Trigonal Cs2ScInBr6 from first principles

This crystal was derived from K2ScInBr6 (R3) by replacing K by Cs.

Our DFT code relaxed the cell in r2SCAN, with our DFT code's soft PAW datasets, plane waves to 500 eV, Gaussian smearing of 0.02 eV. That geometry also served for the hybrid HSE06 (VASP). A copy was also relaxed with PBEsol (our DFT code).

Computing times, on virtual CPUs of a shared AMD EPYC server
Method | k-points | One run
r2SCAN (our DFT code) | 4×4×4 | 56 s on 1 CPU
PBEsol (our DFT code) | 4×4×4 | 30 s on 1 CPU
r2SCAN (our DFT code, second run) | 4×4×4 | 80 s on 2 CPUs
HSE06 (VASP) | 2×2×2 | not given
HSEsol+SOC (our DFT code) | 2×2×2 | 2.2 min on 2 CPUs
One run is the wall time to compute the 10-atom cell from scratch, at fixed geometry with those k-points, plus any analysis of its bands, orbitals and charges, which differs between methods.

The formation energy's elemental references include the Br2 molecule.

The crystal is trigonal (R-3). Its primitive cell in POSCAR format:
Cs2ScInBr6
1.0
4.1447 2.3929 6.4214
-4.1447 2.3929 6.4214
0 -4.7859 6.4214
Cs Sc Br In
2 1 6 1
Direct
0.0431 0.0431 0.0431
0.5426 0.5426 0.5426
0.2928 0.2928 0.2928
0.0133 0.1165 0.511
0.1165 0.511 0.0133
0.511 0.0133 0.1165
0.4692 0.0747 0.5723
0.0747 0.5723 0.4692
0.5723 0.4692 0.0747
0.7928 0.7928 0.7928

Band gap (eV): r2SCAN gives 2.55, HSE06 gives 3.32, PBEsol gives 2.18
Formation energy (eV/atom): r2SCAN gives −1.908, PBEsol gives −1.706
Volume per atom (Å³): r2SCAN gives 38.21, PBEsol gives 36.54
Mean static permittivity: r2SCAN gives 13.2, PBEsol gives 13.9
Long-wavelength refractive index: r2SCAN gives 1.91, PBEsol gives 2.02

In r2SCAN the gap is direct; the valence edge is mainly In s and Br p; the conduction edge is mainly Sc d.

At 0 K, r2SCAN finds no imaginary vibration at the zone centre, though PBEsol finds almost no stiffness against one strain.